Orthorhombic TlHBr from first principles

The starting structure is a calculated one from the Alexandria database (agm005584189). Relaxed with PBEsol (VASP) in place of PBEsol (our DFT code), this cell has proportions that differ by 2%, so its geometry is uncertain.

We optimised the atoms and lattice with plane-wave PBEsol in our DFT code, keeping the symmetry. We then ran the hybrid HSE06 (our DFT code) on the result. For comparison we relaxed it with the machine-learned potential PET-MAD-S 1.6.

Computing times, on virtual CPUs of a shared AMD EPYC server
Method | k-points | One run
PBEsol (our DFT code) | 6×6×6 | 24 s on 1 CPU
r2SCAN (our DFT code) | 6×6×6 | 17 s on 1 CPU
HSE06 (our DFT code) | 3×3×3 | 22 s on 1 CPU
HISS (our DFT code) | 3×3×3 | 29 s on 1 CPU
HSE06+BSE (VASP) | 6×6×6 | not given
PET-MAD-S 1.6 | n/a | under 1 s on 1 CPU
One run is the wall time to compute the 6-atom cell from scratch, at fixed geometry with those k-points, plus any analysis of its bands, orbitals and charges, which differs between methods. The time of a method with +BSE in its name includes its semilocal bands and screening, but not the run whose gap it borrows.

Spin-orbit coupling is left out of the properties listed below, though the crystal holds Tl. The formation energy's elemental references include the Br2 molecule.

Property | PBEsol | HSE06 | PET-MAD-S 1.6
Band gap (eV) | 2.57 | 3.37 | n/a
Formation energy (eV/atom) | −0.569 | n/a | −0.685
Volume per atom (Å³) | 29.44 | n/a | 31.00
Mean static permittivity | 12.1 | n/a | n/a

In PBEsol the gap is nearly direct; the valence edge is mainly Br p and Tl s; the conduction edge is mainly Tl p. In VASP, PBEsol gives a volume per atom of 28.83 Å³. GAM in the program VASP disagrees on the volume per atom, giving 33.31 Å³. Excitons were added by the Bethe-Salpeter equation (HSE06+BSE, in VASP), on r2SCAN bands moved rigidly to the gap of HSE06. In tests, such excitons' binding energies lay 10 to 90% above those of published calculations. The ions are held still. In a polar crystal their screening weakens the real binding, at times severalfold if it is well under 1 eV. The equation's k-mesh and limited bands can put its refractive index 5% off, or 10% near the absorption edge. HSE06's gap is often 1 to 3 eV too narrow in a wide-gap crystal, and about 1 eV in a thin film, which puts the excitons too low by as much, and an index up to 15% too high. In HSE06+BSE, the lowest direct exciton's binding energy is 0.59 eV, the lowest bright exciton's energy is 2.86 eV and the mean refractive index at 589 nm is 2.42. The binding energy counts from the smallest direct gap, and that exciton is dark or weak. The cohesive energies that follow leave out zero-point motion and spin-orbit coupling. Auxiliary-field quantum Monte Carlo (AFQMC, in our DFT code with VASP) gives a cohesive energy of 2.64 ± 0.09 eV/atom at the PBEsol geometry, while PBEsol gives 2.59, r2SCAN gives 2.52, Hartree-Fock gives 1.70 and the RPA on Hartree-Fock's orbitals gives 2.43.

At 0 K, PBEsol finds it unstable against strain.

The crystal is orthorhombic (Immm). Its primitive cell in JSON:
{"lattice_angstrom": [[-4.5929, 0.0, 0.0], [0.0, 4.5905, 0.0], [2.2965, -2.2953, -8.3771]], "species": ["H", "H", "Br", "Br", "Tl", "Tl"], "fractional": [[0.5832, 0.0, 0.0], [0.4168, 0.0, 0.0], [0.8331, 0.8331, 0.6662], [0.1669, 0.1669, 0.3338], [0.6506, 0.6506, 0.3012], [0.3494, 0.3494, 0.6988]]}